Computed properties of Bi3GaO6 (P21/c)

The starting structure is a calculated one from the Alexandria database (agm003570888).

Structure relaxed by PBEsol in our DFT code. Also run on that structure: the hybrid HSE06 (our DFT code) and the hybrid HISS+SOC (our DFT code). Relaxed separately: the machine-learned potential SevenNet-l3i5.

Computing times, on virtual CPUs of a shared AMD EPYC server
Method | k-points | One run
PBEsol (our DFT code) | 5×3×3 | 42 s on 1 CPU
r2SCAN (our DFT code) | 5×3×3 | 30 s on 1 CPU
TASK (VASP) | 5×3×3 | not given
HSE06 (our DFT code) | 4×3×3 | 68 s on 2 CPUs
HISS+SOC (our DFT code) | 4×3×3 | 3.3 min on 8 CPUs
SevenNet-l3i5 | n/a | under 1 s on 1 CPU
One run is the wall time to compute the 20-atom cell from scratch, at fixed geometry with those k-points, plus any analysis of its bands, orbitals and charges, which differs between methods. Semilocal runs correct the energies, forces and stresses of HSE06 (our DFT code) and HISS+SOC (our DFT code) for a coarse k-mesh, and a single run's time leaves them out.

HISS is a doubly range-separated hybrid on PBE, with exact exchange only at middle range. The HSE06 k-mesh is coarse, which can put its gap about 0.05 eV off.

Band gap (eV): PBEsol gives 2.09, HSE06 gives 3.09, HISS+SOC gives 3.05
Formation energy (eV/atom): PBEsol gives −1.346, SevenNet-l3i5 gives −1.297
Volume per atom (Å³): PBEsol gives 13.80, SevenNet-l3i5 gives 14.31
Bulk modulus (GPa): PBEsol gives 128, SevenNet-l3i5 gives 121
Harmonic-mean electron mass (m_e): HISS+SOC gives 0.791
Shear modulus (GPa): PBEsol gives 49, SevenNet-l3i5 gives 45
Debye temperature from elasticity (K): PBEsol gives 316, SevenNet-l3i5 gives 305
Highest TO phonon at Γ (cm⁻¹): PBEsol gives 544, SevenNet-l3i5 gives 523

In PBEsol the gap is nearly direct; the valence edge is mainly O p; the conduction edge is mainly Bi p and O p.

At 0 K, PBEsol finds a vibration that is very soft or unstable.

Monoclinic, P21/c (No. 14), with a = 5.512 Å, b = 6.165 Å, c = 9.727 Å, β = 123.4°
O 4e (0.852, 0.343, 0.035), 4e (0.256, 0.275, 0.418), 4e (0.599, 0.434, 0.227)
Ga 2d (1/2, 0, 1/2)
Bi 2a (0, 0, 0), 4e (0.220, 0.545, 0.231)

Ga has 6 O at 2.00 to 2.04 Å; Bi has 6 O at 2.22 to 2.61 Å.